Relaxed structures: YAlN2

In YAlN2 at 12 GPa, every Y atom was replaced by Ga or Bi. Each began in the structure of YAlN2, and the atoms and the lattice relaxed at 12 GPa within its symmetry.

BiAlN2 (R-3m), at 12 GPa, relaxed in PBEsol (Quantum ESPRESSO):
{"group": "R-3m", "cell": {"a": 3.131, "c": 16.354}, "sites": [["Al", "3b", 0, 0, 0.5], ["Bi", "3a", 0, 0, 0], ["N", "6c", 0, 0, 0.2289]]}
